Relaxed structures: GaBAs2

One point defect at a time was put into GaBAs2: As vacancy (next to 1 B and 3 Ga); As vacancy (next to 3 B and 1 Ga). The perfect cell has 36 atoms. Its lattice was held, and the atoms relaxed.

GaBAs2 (P3m1), relaxed in PBEsol (our DFT code):
{"group": "P3m1", "cell": {"a": 3.657, "c": 6.167}, "sites": [["As", "1b", "1/3", "2/3", 0.9659], ["As", "1c", "2/3", "1/3", 0.5249], ["B", "1b", "1/3", "2/3", 0.629], ["Ga", "1c", "2/3", "1/3", 0.1301]]}

GaBAs2 (P3m1), relaxed in r2SCAN+D4 (our DFT code):
{"group": "P3m1", "cell": {"a": 3.661, "c": 6.158}, "sites": [["As", "1b", "1/3", "2/3", 0.9673], ["As", "1c", "2/3", "1/3", 0.5236], ["B", "1b", "1/3", "2/3", 0.6297], ["Ga", "1c", "2/3", "1/3", 0.1293]]}

GaBAs2 (P3m1), relaxed in rMS-RPBEl (VASP):
{"group": "P3m1", "cell": {"a": 3.689, "c": 6.219}, "sites": [["As", "1b", "1/3", "2/3", 0.9672], ["As", "1c", "2/3", "1/3", 0.5244], ["B", "1b", "1/3", "2/3", 0.6295], ["Ga", "1c", "2/3", "1/3", 0.1288]]}

GaBAs2 (P3m1), relaxed in HISS (our DFT code):
{"group": "P3m1", "cell": {"a": 3.652, "c": 6.145}, "sites": [["As", "1b", "1/3", "2/3", 0.9672], ["As", "1c", "2/3", "1/3", 0.5241], ["B", "1b", "1/3", "2/3", 0.6296], ["Ga", "1c", "2/3", "1/3", 0.1292]]}

A neutral As vacancy (next to 1 B and 3 Ga) in GaBAs2 (P3m1), 36-atom cell, spin-polarized, relaxed in r2SCAN (our DFT code):
{"group": "R3m", "cell": {"a": 11.025, "c": 18.535}, "sites": [["As", "3a", 0, 0, 0.2342], ["As", "3a", 0, 0, 0.5625], ["As", "9b", 0.2194, 0.1097, 0.7127], ["As", "9b", 0.2201, 0.11, 0.0485], ["As", "9b", 0.2216, 0.4433, 0.0472], ["As", "18c", 0.0137, 0.3427, 0.5654], ["B", "3a", 0, 0, 0.027], ["B", "3a", 0, 0, 0.3465], ["B", "3a", 0, 0, 0.6738], ["B", "18c", 0.0007, 0.332, 0.0116], ["Ga", "9b", 0.1719, 0.0859, 0.8463], ["Ga", "9b", 0.2211, 0.4422, 0.1786], ["Ga", "9b", 0.2216, 0.4431, 0.8481]]}

A neutral As vacancy (next to 1 B and 3 Ga) in GaBAs2 (P3m1), 36-atom cell, spin-polarized, relaxed in PBEsol (our DFT code):
{"group": "R3m", "cell": {"a": 10.971, "c": 18.5}, "sites": [["As", "3a", 0, 0, 0.2346], ["As", "3a", 0, 0, 0.5625], ["As", "9b", 0.2194, 0.1097, 0.7125], ["As", "9b", 0.2211, 0.1105, 0.0478], ["As", "9b", 0.2218, 0.4436, 0.0466], ["As", "18c", 0.0153, 0.3425, 0.5655], ["B", "3a", 0, 0, 0.0307], ["B", "3a", 0, 0, 0.3467], ["B", "3a", 0, 0, 0.6738], ["B", "18c", 0.0001, 0.3347, 0.6782], ["Ga", "9b", 0.167, 0.0835, 0.8464], ["Ga", "9b", 0.2208, 0.4416, 0.1781], ["Ga", "9b", 0.2211, 0.4423, 0.8483]]}

A neutral As vacancy (next to 1 B and 3 Ga) in GaBAs2 (P3m1), 36-atom cell, spin-polarized, relaxed in r2SCAN+D4 (our DFT code):
{"group": "R3m", "cell": {"a": 10.982, "c": 18.474}, "sites": [["As", "3a", 0, 0, 0.2342], ["As", "3a", 0, 0, 0.5626], ["As", "9b", 0.2194, 0.1097, 0.7129], ["As", "9b", 0.22, 0.11, 0.0484], ["As", "9b", 0.2217, 0.4433, 0.0472], ["As", "18c", 0.0139, 0.3427, 0.5654], ["B", "3a", 0, 0, 0.0263], ["B", "3a", 0, 0, 0.3466], ["B", "3a", 0, 0, 0.6739], ["B", "18c", 0.0007, 0.332, 0.0117], ["Ga", "9b", 0.1712, 0.0856, 0.8465], ["Ga", "9b", 0.221, 0.4421, 0.1785], ["Ga", "9b", 0.2216, 0.4432, 0.8479]]}

A neutral As vacancy (next to 1 B and 3 Ga) in GaBAs2 (P3m1), 36-atom cell, spin-polarized, relaxed in rMS-RPBEl (VASP):
{"group": "R3m", "cell": {"a": 11.068, "c": 18.656}, "sites": [["As", "3a", 0, 0, 0.2343], ["As", "3a", 0, 0, 0.562], ["As", "9b", 0.2192, 0.1096, 0.7124], ["As", "9b", 0.2213, 0.1107, 0.0483], ["As", "9b", 0.2218, 0.4436, 0.0467], ["As", "18c", 0.0146, 0.3424, 0.5652], ["B", "3a", 0, 0, 0.0313], ["B", "3a", 0, 0, 0.3466], ["B", "3a", 0, 0, 0.6734], ["B", "18c", 0.0002, 0.3348, 0.678], ["Ga", "9b", 0.1679, 0.0839, 0.8463], ["Ga", "9b", 0.221, 0.442, 0.1782], ["Ga", "9b", 0.2213, 0.4427, 0.849]]}

A neutral As vacancy (next to 1 B and 3 Ga) in GaBAs2 (P3m1), 36-atom cell, spin-polarized, relaxed in HISS (our DFT code):
{"group": "R3m", "cell": {"a": 10.957, "c": 18.436}, "sites": [["As", "3a", 0, 0, 0.2347], ["As", "3a", 0, 0, 0.5631], ["As", "9b", 0.2193, 0.1097, 0.7126], ["As", "9b", 0.22, 0.11, 0.0487], ["As", "9b", 0.2214, 0.4427, 0.0473], ["As", "18c", 0.0125, 0.3431, 0.5659], ["B", "3a", 0, 0, 0.0204], ["B", "3a", 0, 0, 0.3468], ["B", "3a", 0, 0, 0.6744], ["B", "18c", 0.0029, 0.3358, 0.6788], ["Ga", "9b", 0.1778, 0.0889, 0.8462], ["Ga", "9b", 0.2211, 0.4423, 0.1787], ["Ga", "9b", 0.2221, 0.4442, 0.8472]]}

A neutral As vacancy (next to 3 B and 1 Ga) in GaBAs2 (P3m1), 36-atom cell, relaxed in r2SCAN (our DFT code):
{"group": "R3m", "cell": {"a": 11.025, "c": 18.535}, "sites": [["As", "3a", 0, 0, 0.6105], ["As", "3a", 0, 0, 0.9404], ["As", "9b", 0.0932, 0.1863, 0.4591], ["As", "9b", 0.1084, 0.5542, 0.7936], ["As", "9b", 0.1089, 0.5544, 0.4604], ["As", "18c", 0.0034, 0.3356, 0.2732], ["B", "9b", 0.1057, 0.5529, 0.9064], ["B", "9b", 0.1097, 0.5548, 0.5723], ["B", "9b", 0.1104, 0.2208, 0.5708], ["Ga", "3a", 0, 0, 0.0712], ["Ga", "3a", 0, 0, 0.2581], ["Ga", "3a", 0, 0, 0.7409], ["Ga", "18c", 0.0045, 0.3271, 0.4053]]}

A neutral As vacancy (next to 3 B and 1 Ga) in GaBAs2 (P3m1), 36-atom cell, relaxed in PBEsol (our DFT code):
{"group": "R3m", "cell": {"a": 10.971, "c": 18.5}, "sites": [["As", "3a", 0, 0, 0.6106], ["As", "3a", 0, 0, 0.9399], ["As", "9b", 0.0905, 0.1809, 0.4594], ["As", "9b", 0.1077, 0.5539, 0.794], ["As", "9b", 0.1081, 0.554, 0.4611], ["As", "18c", 0.0037, 0.336, 0.2726], ["B", "9b", 0.105, 0.5525, 0.9065], ["B", "9b", 0.1096, 0.5548, 0.5728], ["B", "9b", 0.1101, 0.2202, 0.5712], ["Ga", "3a", 0, 0, 0.0708], ["Ga", "3a", 0, 0, 0.2573], ["Ga", "3a", 0, 0, 0.7412], ["Ga", "18c", 0.0059, 0.3267, 0.4049]]}

A neutral As vacancy (next to 3 B and 1 Ga) in GaBAs2 (P3m1), 36-atom cell, relaxed in r2SCAN+D4 (our DFT code):
{"group": "R3m", "cell": {"a": 10.982, "c": 18.474}, "sites": [["As", "3a", 0, 0, 0.2772], ["As", "3a", 0, 0, 0.6071], ["As", "9b", 0.0926, 0.1852, 0.1254], ["As", "9b", 0.1085, 0.5542, 0.4605], ["As", "9b", 0.1088, 0.5544, 0.1271], ["As", "18c", 0.0034, 0.3357, 0.9399], ["B", "9b", 0.1057, 0.5528, 0.5734], ["B", "9b", 0.1097, 0.5548, 0.2391], ["B", "9b", 0.1103, 0.2206, 0.2374], ["Ga", "3a", 0, 0, 0.4075], ["Ga", "3a", 0, 0, 0.7377], ["Ga", "3a", 0, 0, 0.9254], ["Ga", "18c", 0.0046, 0.327, 0.0719]]}

A neutral As vacancy (next to 3 B and 1 Ga) in GaBAs2 (P3m1), 36-atom cell, relaxed in rMS-RPBEl (VASP):
{"group": "R3m", "cell": {"a": 11.068, "c": 18.656}, "sites": [["As", "3a", 0, 0, 0.2774], ["As", "3a", 0, 0, 0.6071], ["As", "9b", 0.091, 0.182, 0.1264], ["As", "9b", 0.1069, 0.5534, 0.4599], ["As", "9b", 0.109, 0.5545, 0.1278], ["As", "18c", 0.0038, 0.3359, 0.9395], ["B", "9b", 0.1055, 0.5528, 0.5727], ["B", "9b", 0.1098, 0.5549, 0.2397], ["B", "9b", 0.1102, 0.2205, 0.238], ["Ga", "3a", 0, 0, 0.4079], ["Ga", "3a", 0, 0, 0.7379], ["Ga", "3a", 0, 0, 0.9218], ["Ga", "18c", 0.0056, 0.3454, 0.7385]]}
